Relaxed structures: Cs2Ge2Br3I3

In Cs2Ge2Br3I3 at 1.5 GPa, every Cs atom was replaced by Na, K, Rb or Tl. Each began in the structure of Cs2Ge2Br3I3, and the atoms and the lattice relaxed at 1.5 GPa within its symmetry.

Na2Ge2Br3I3 (Pmmm), at 1.5 GPa, relaxed in PBE (GPAW):
{"group": "Pmmm", "cell": {"a": 5.328, "b": 5.581, "c": 11.702}, "sites": [["Br", "1b", 0.5, 0, 0], ["Br", "1d", 0.5, 0, 0.5], ["Br", "1g", 0, 0.5, 0.5], ["Ge", "1a", 0, 0, 0], ["Ge", "1c", 0, 0, 0.5], ["I", "1e", 0, 0.5, 0], ["I", "2q", 0, 0, 0.252], ["Na", "2t", 0.5, 0.5, 0.2716]]}

K2Ge2Br3I3 (Pmmm), at 1.5 GPa, relaxed in PBE (GPAW):
{"group": "Pmmm", "cell": {"a": 5.373, "b": 5.679, "c": 11.711}, "sites": [["Br", "1b", 0.5, 0, 0], ["Br", "1d", 0.5, 0, 0.5], ["Br", "1g", 0, 0.5, 0.5], ["Ge", "1a", 0, 0, 0], ["Ge", "1c", 0, 0, 0.5], ["I", "1e", 0, 0.5, 0], ["I", "2q", 0, 0, 0.2514], ["K", "2t", 0.5, 0.5, 0.2632]]}

Rb2Ge2Br3I3 (Pmmm), at 1.5 GPa, relaxed in PBE (GPAW):
{"group": "Pmmm", "cell": {"a": 5.408, "b": 5.709, "c": 11.738}, "sites": [["Br", "1b", 0.5, 0, 0], ["Br", "1d", 0.5, 0, 0.5], ["Br", "1g", 0, 0.5, 0.5], ["Ge", "1a", 0, 0, 0], ["Ge", "1c", 0, 0, 0.5], ["I", "1e", 0, 0.5, 0], ["I", "2q", 0, 0, 0.2513], ["Rb", "2t", 0.5, 0.5, 0.2616]]}

Tl2Ge2Br3I3 (Pmmm), at 1.5 GPa, relaxed in PBE (GPAW):
{"group": "Pmmm", "cell": {"a": 5.34, "b": 5.653, "c": 11.682}, "sites": [["Br", "1b", 0.5, 0, 0], ["Br", "1d", 0.5, 0, 0.5], ["Br", "1g", 0, 0.5, 0.5], ["Ge", "1a", 0, 0, 0], ["Ge", "1c", 0, 0, 0.5], ["I", "1e", 0, 0.5, 0], ["I", "2q", 0, 0, 0.251], ["Tl", "2t", 0.5, 0.5, 0.2577]]}
